Ba2ZrMnO6 (Fm-3m)

Ba2ZrMnO6 was modelled from Sr2ZrMnO6 (Fm-3m) by replacing Sr by Ba.

HSE06: hybrid DFT (our DFT code), gave the structure
r2SCAN: meta-GGA DFT (our DFT code), relaxed for itself
LDA+U: plane-wave DFT (VASP; U = 4 eV on Mn d), relaxed for itself

Computing times, on virtual CPUs of a shared AMD EPYC server
Method | k-points | One run
HSE06 (our DFT code) | 6×6×6 | 36 s on 6 CPUs
r2SCAN (our DFT code) | 6×6×6 | 44 s on 1 CPU
LDA+U (VASP) | 6×6×6 | not given
mBJ (VASP) | 6×6×6 | not given
TASK (VASP) | 6×6×6 | not given
DD-RSH-CAM (VASP) | 3×3×3 | not given
PBEsol+DMFT (w2dynamics) | 12×12×12 | not given
One run is the wall time to compute the 10-atom cell from scratch, at fixed geometry with those k-points, plus any analysis of its bands, orbitals and charges, which differs between methods. One run of DD-RSH-CAM (VASP) leaves out the run for its permittivity. DMFT's k-points and times are for primitive cells, which can have fewer atoms, and one run covers its bands and all the iterations of its loop.

The formation energy's elemental references include antiferromagnetic fcc Mn. Bulk Ba2ZrMnO6 was computed with parallel spins. At its relaxed geometry under PBEsol, the lower of two antiparallel starts ends about 35 meV per magnetic atom lower, so the moment, gap and stability given are not the ground state's.

The crystal is cubic (Fm-3m). Its primitive cell in fractional coordinates:
a, b, c = 5.689, 5.689, 5.689 Å; α, β, γ = 60°, 60°, 60°
O 0.7605 0.2395 0.2395
O 0.2395 0.7605 0.7605
O 0.2395 0.7605 0.2395
O 0.7605 0.2395 0.7605
O 0.2395 0.2395 0.7605
O 0.7605 0.7605 0.2395
Mn 0 0 0
Ba 0.25 0.25 0.25
Ba 0.75 0.75 0.75
Zr 0.5 0.5 0.5

Band gap (eV): HSE06 gives 3.06, r2SCAN gives 2.07, LDA+U gives 1.65
Formation energy (eV/atom): HSE06 gives −2.825, r2SCAN gives −3.087
Spin moment per atom (μB): HSE06 gives 0.30, r2SCAN gives 0.30, LDA+U gives 0.30
Volume per atom (Å³): HSE06 gives 13.02, r2SCAN gives 13.16, LDA+U gives 12.68
Bulk modulus (GPa): HSE06 gives 175, r2SCAN gives 173

Dynamical mean-field theory (PBEsol+DMFT in w2dynamics; U = 6.8 eV and J = 0.76 eV on Mn d; a static U of 8 eV on O p) describes the paramagnet at 600 K. Such results depend on U and J, and a gap is typically 0.6 eV off. The paramagnet is an insulator, whose states are 63% Mn d just below the gap and 77% just above. It has a gap of about 2.6 eV and unscreened d moments of up to 3.0 μB.

At 0 K, PBEsol in our DFT code finds no imaginary vibration at the zone centre.